Tetragonal VAu6Zn from first principles

VAu6Zn was derived from VAu6Cu (P4/mmm) by replacing Cu by Zn.

The geometry is from PBEsol (GPAW, 600 eV cutoff) under symmetry constraints. Values from the machine-learned potential MACE-MPA-0 and r2SCAN (VASP) follow a separate relaxation.

Computing times, on virtual CPUs of a shared Intel Xeon server
Method | k-points | One run
PBEsol (GPAW) | 5×5×5 | 6.5 min on 8 CPUs
r2SCAN (VASP) | 5×5×5 | not given
rMS-RPBEl (VASP) | 5×5×5 | not given
MACE-MPA-0 | n/a | under 1 s on 1 CPU
PBEsol+DMFT (w2dynamics) | 8×8×4 | not given
One run is the wall time to compute the 16-atom cell from scratch, at fixed geometry with those k-points, plus any analysis of its bands, orbitals and charges, which differs between methods. DMFT's k-points and times are for primitive cells, which can have fewer atoms, and one run covers its bands and all the iterations of its loop.

The density of states is a broadened average over interpolated bands, and can be 20% or more from the value at the Fermi level itself. Bulk VAu6Zn was computed with one antiparallel order, which can lower its symmetry. At its relaxed geometry under PBEsol, the parallel order ends about 90 meV per magnetic atom higher, and no other order was tried.

Property | Method and value
Formation energy (eV/atom) | PBEsol gives −0.025, MACE-MPA-0 gives −0.013
Volume per atom (Å³) | PBEsol gives 16.64, MACE-MPA-0 gives 17.29, r2SCAN gives 16.94
Bulk modulus (GPa) | MACE-MPA-0 gives 119
Density of states within 0.4 eV of E_F (states/eV per atom) | PBEsol gives 0.63, r2SCAN gives 0.55

It has no band gap in PBEsol, and the states at the Fermi level are mainly V d and Au d. Dynamical mean-field theory (PBEsol+DMFT in w2dynamics; U = 4.9 eV and J = 0.64 eV on V d) describes the paramagnet at 600 K. Such results depend on U and J. The paramagnet is a bad metal, in which d electrons of V scatter too strongly to form quasiparticles, so it has no mass enhancement. It has unscreened d moments of up to 3.3 μB.

At 0 K, MACE-MPA-0 finds no imaginary vibration in a supercell of 64 atoms.

The crystal is tetragonal (P4/mmm). Its 16-atom cell in extended XYZ format, in Å:
16
Lattice="-4.0728 -4.0728 0 -4.0728 4.0728 0 -4.0728 0 -8.0237" pbc="T T T"
V 0 0 0
V -4.073 0 0
Zn -4.073 0 -4.012
Zn -8.146 0 -4.012
Au -2.036 -2.036 0
Au -6.109 -2.036 -4.012
Au -8.146 -2.036 -6.017
Au -4.073 2.036 -2.007
Au -10.182 0 -6.017
Au -2.036 0 -2.007
Au -2.036 2.036 0
Au -6.109 2.036 -4.012
Au -8.146 2.036 -6.017
Au -4.073 -2.036 -2.007
Au -6.109 0 -6.017
Au -6.109 0 -2.007